Relaxed structures: Y2C

The outermost plane of Y on both faces of a (001) film of Y2C was replaced by Sc or Lu. The film has 18 atoms in its cell. They relaxed, at the in-plane lattice that an earlier step gave it.

A (001) film of Y2C, about 8 Å thick, relaxed in PBEsol:
18
Lattice="7.219 0 0 0 7.219 0 0 0 18.2839" pbc="T T F"
Y 1.593 3.61 6.53
Y 5.626 3.61 6.53
Y 1.623 0 6.744
Y 5.596 0 6.744
C 0 1.869 6.788
C 0 5.35 6.788
C 1.805 0 9.142
C 5.414 0 9.142
Y 0 1.709 9.145
Y 3.61 1.709 9.139
Y 0 5.51 9.145
Y 3.61 5.51 9.139
Y 1.987 0 11.54
Y 5.232 0 11.54
C 3.61 1.869 11.496
C 3.61 5.35 11.496
Y 2.017 3.61 11.754
Y 5.202 3.61 11.754

A (001) film of Y2C, about 8 Å thick, relaxed in r2SCAN:
18
Lattice="7.219 0 0 0 7.219 0 0 0 18.2839" pbc="T T F"
Y 1.607 3.61 6.44
Y 5.612 3.61 6.44
Y 1.639 0 6.698
Y 5.58 0 6.698
C 0 1.861 6.729
C 0 5.358 6.729
C 1.805 0 9.142
C 5.414 0 9.142
Y 0 1.722 9.118
Y 0 5.497 9.118
Y 3.61 1.722 9.166
Y 3.61 5.497 9.166
Y 1.97 0 11.586
Y 5.249 0 11.586
C 3.61 1.861 11.555
C 3.61 5.358 11.555
Y 2.003 3.61 11.844
Y 5.216 3.61 11.844

A (001) film of Y2C, about 8 Å thick, with Sc for the outermost Y, relaxed in PBEsol:
18
Lattice="7.219 0 0 0 7.219 0 0 0 18.2233" pbc="T T F"
Y 1.597 0 6.744
Y 5.622 0 6.744
Sc 1.455 3.61 6.692
Sc 5.764 3.61 6.692
C 0 1.956 6.822
C 0 5.263 6.822
Y 3.61 1.714 9.045
Y 3.61 5.505 9.045
C 1.805 0 9.112
C 5.414 0 9.112
Y 0 1.714 9.178
Y 0 5.505 9.178
C 3.61 1.956 11.401
C 3.61 5.263 11.401
Y 2.012 0 11.479
Y 5.207 0 11.479
Sc 2.155 3.61 11.532
Sc 5.064 3.61 11.532

A (001) film of Y2C, about 8 Å thick, with Sc for the outermost Y, relaxed in r2SCAN:
18
Lattice="7.219 0 0 0 7.219 0 0 0 18.2233" pbc="T T F"
Sc 1.469 3.61 6.605
Sc 5.75 3.61 6.605
Y 1.617 0 6.704
Y 5.602 0 6.704
C 0 1.95 6.765
C 0 5.269 6.765
C 1.805 0 9.112
C 5.414 0 9.112
Y 3.61 1.731 9.067
Y 3.61 5.488 9.067
Y 0 1.731 9.157
Y 0 5.488 9.157
Y 1.993 0 11.52
Y 5.226 0 11.52
C 3.61 1.95 11.459
C 3.61 5.269 11.459
Sc 2.141 3.61 11.618
Sc 5.078 3.61 11.618

A (001) film of Y2C, about 8 Å thick, with Lu for the outermost Y, relaxed in PBEsol:
18
Lattice="7.219 0 0 0 7.219 0 0 0 18.2233" pbc="T T F"
Lu 1.56 3.61 6.599
Lu 5.659 3.61 6.599
Y 1.611 0 6.723
Y 5.608 0 6.723
C 0 1.896 6.783
C 0 5.323 6.783
C 1.805 0 9.112
C 5.414 0 9.112
Y 0 1.712 9.139
Y 3.61 1.712 9.085
Y 0 5.507 9.139
Y 3.61 5.507 9.085
C 3.61 1.896 11.44
C 3.61 5.323 11.44
Y 1.998 0 11.5
Y 5.221 0 11.5
Lu 2.049 3.61 11.624
Lu 5.17 3.61 11.624

A (001) film of Y2C, about 8 Å thick, with Lu for the outermost Y, relaxed in r2SCAN:
18
Lattice="7.219 0 0 0 7.219 0 0 0 18.2233" pbc="T T F"
Lu 1.572 3.61 6.514
Lu 5.648 3.61 6.514
Y 1.628 0 6.678
Y 5.591 0 6.678
C 0 1.891 6.726
C 0 5.328 6.726
C 1.805 0 9.112
C 5.414 0 9.112
Y 0 1.725 9.114
Y 3.61 1.725 9.109
Y 0 5.494 9.114
Y 3.61 5.494 9.109
Y 1.981 0 11.545
Y 5.238 0 11.545
C 3.61 1.891 11.498
C 3.61 5.328 11.498
Lu 2.038 3.61 11.709
Lu 5.181 3.61 11.709
